Relaxed structures: LiO

One point defect at a time was put into LiO: Li vacancy (site 2 of 2); O vacancy; Li interstitial. The perfect cell has 32 atoms. Its lattice was held, and the atoms relaxed.

LiO (P63/mmc), relaxed in PBEsol+D3(BJ) (SIESTA):
{"group": "P6_3/mmc", "cell": {"a": 3.116, "c": 7.442}, "sites": [["Li", "2a", 0, 0, 0], ["Li", "2d", "1/3", "2/3", 0.75], ["O", "4f", "1/3", "2/3", 0.1466]]}

A neutral Li vacancy (site 2 of 2) in LiO (P63/mmc), 32-atom cell, spin-polarized, relaxed in PBE (Quantum ESPRESSO):
{"group": "P-6m2", "cell": {"a": 6.318, "c": 7.698}, "sites": [["Li", "1c", "1/3", "2/3", 0], ["Li", "2g", 0, 0, 0.2418], ["Li", "3j", 0.3341, 0.167, 0], ["Li", "3k", 0.1686, 0.3372, 0.5], ["Li", "6n", 0.5061, 0.0123, 0.2597], ["O", "2h", "1/3", "2/3", 0.3992], ["O", "2i", "2/3", "1/3", 0.1003], ["O", "6n", 0.1654, 0.3308, 0.1007], ["O", "6n", 0.3276, 0.1638, 0.4039]]}

A neutral Li vacancy (site 2 of 2) in LiO (P63/mmc), 32-atom cell, spin-polarized, relaxed in PBEsol+D3(BJ) (SIESTA):
{"group": "P-6m2", "cell": {"a": 6.232, "c": 7.442}, "sites": [["Li", "1e", "2/3", "1/3", 0], ["Li", "2h", "1/3", "2/3", 0.2443], ["Li", "3j", 0.1665, 0.3329, 0], ["Li", "3k", 0.5018, 0.0036, 0.5], ["Li", "6n", 0.322, 0.161, 0.2589], ["O", "2g", 0, 0, 0.1027], ["O", "2i", "2/3", "1/3", 0.3964], ["O", "6n", 0.0016, 0.5008, 0.1034], ["O", "6n", 0.1684, 0.3369, 0.4015]]}

A neutral O vacancy in LiO (P63/mmc), 32-atom cell, relaxed in PBE (Quantum ESPRESSO):
{"group": "P3m1", "cell": {"a": 6.318, "c": 7.698}, "sites": [["Li", "1a", 0, 0, 0.7439], ["Li", "1b", "1/3", "2/3", 0.0044], ["Li", "1b", "1/3", "2/3", 0.4964], ["Li", "1c", "2/3", "1/3", 0.2348], ["Li", "3d", 0.0003, 0.5002, 0.7587], ["Li", "3d", 0.1632, 0.3264, 0.2432], ["Li", "3d", 0.2999, 0.15, 0.0099], ["Li", "3d", 0.361, 0.1805, 0.5096], ["O", "1a", 0, 0, 0.168], ["O", "1c", "2/3", "1/3", 0.6481], ["O", "1c", "2/3", "1/3", 0.8488], ["O", "3d", 0.0005, 0.5003, 0.3487], ["O", "3d", 0.0018, 0.5009, 0.1477], ["O", "3d", 0.1659, 0.3318, 0.843], ["O", "3d", 0.1661, 0.3322, 0.6407]]}

A neutral O vacancy in LiO (P63/mmc), 32-atom cell, relaxed in PBEsol+D3(BJ) (SIESTA):
{"group": "P3m1", "cell": {"a": 6.232, "c": 7.442}, "sites": [["Li", "1a", 0, 0, 0.7456], ["Li", "1b", "1/3", "2/3", 0.0013], ["Li", "1b", "1/3", "2/3", 0.4973], ["Li", "1c", "2/3", "1/3", 0.2354], ["Li", "3d", 0.1639, 0.3279, 0.2457], ["Li", "3d", 0.3064, 0.1532, 0.0091], ["Li", "3d", 0.3536, 0.1768, 0.5049], ["Li", "3d", 0.5004, 0.0008, 0.757], ["O", "1a", 0, 0, 0.1764], ["O", "1c", "2/3", "1/3", 0.6489], ["O", "1c", "2/3", "1/3", 0.8555], ["O", "3d", 0.0006, 0.5003, 0.3506], ["O", "3d", 0.0015, 0.5007, 0.1445], ["O", "3d", 0.1659, 0.3318, 0.846], ["O", "3d", 0.1665, 0.333, 0.6384]]}

A neutral Li interstitial in LiO (P63/mmc), 32-atom cell, spin-polarized, relaxed in PBE (Quantum ESPRESSO):
{"group": "P-6m2", "cell": {"a": 6.318, "c": 7.698}, "sites": [["Li", "1b", 0, 0, 0.5], ["Li", "2h", "1/3", "2/3", 0.2571], ["Li", "2i", "2/3", "1/3", 0.1316], ["Li", "3j", 0.1676, 0.3352, 0], ["Li", "3k", 0.5148, 0.0296, 0.5], ["Li", "6n", 0.3109, 0.1554, 0.263], ["O", "2g", 0, 0, 0.1004], ["O", "2i", "2/3", "1/3", 0.3612], ["O", "6n", 0.005, 0.5025, 0.1005], ["O", "6n", 0.1656, 0.3313, 0.4]]}

A neutral Li interstitial in LiO (P63/mmc), 32-atom cell, spin-polarized, relaxed in PBEsol+D3(BJ) (SIESTA):
{"group": "P-6m2", "cell": {"a": 6.232, "c": 7.442}, "sites": [["Li", "1b", 0, 0, 0.5], ["Li", "2h", "1/3", "2/3", 0.2586], ["Li", "2i", "2/3", "1/3", 0.129], ["Li", "3j", 0.1676, 0.3353, 0], ["Li", "3k", 0.5138, 0.0276, 0.5], ["Li", "6n", 0.3119, 0.156, 0.2612], ["O", "2g", 0, 0, 0.1029], ["O", "2i", "2/3", "1/3", 0.3618], ["O", "6n", 0.0058, 0.5029, 0.1033], ["O", "6n", 0.1665, 0.3329, 0.3976]]}
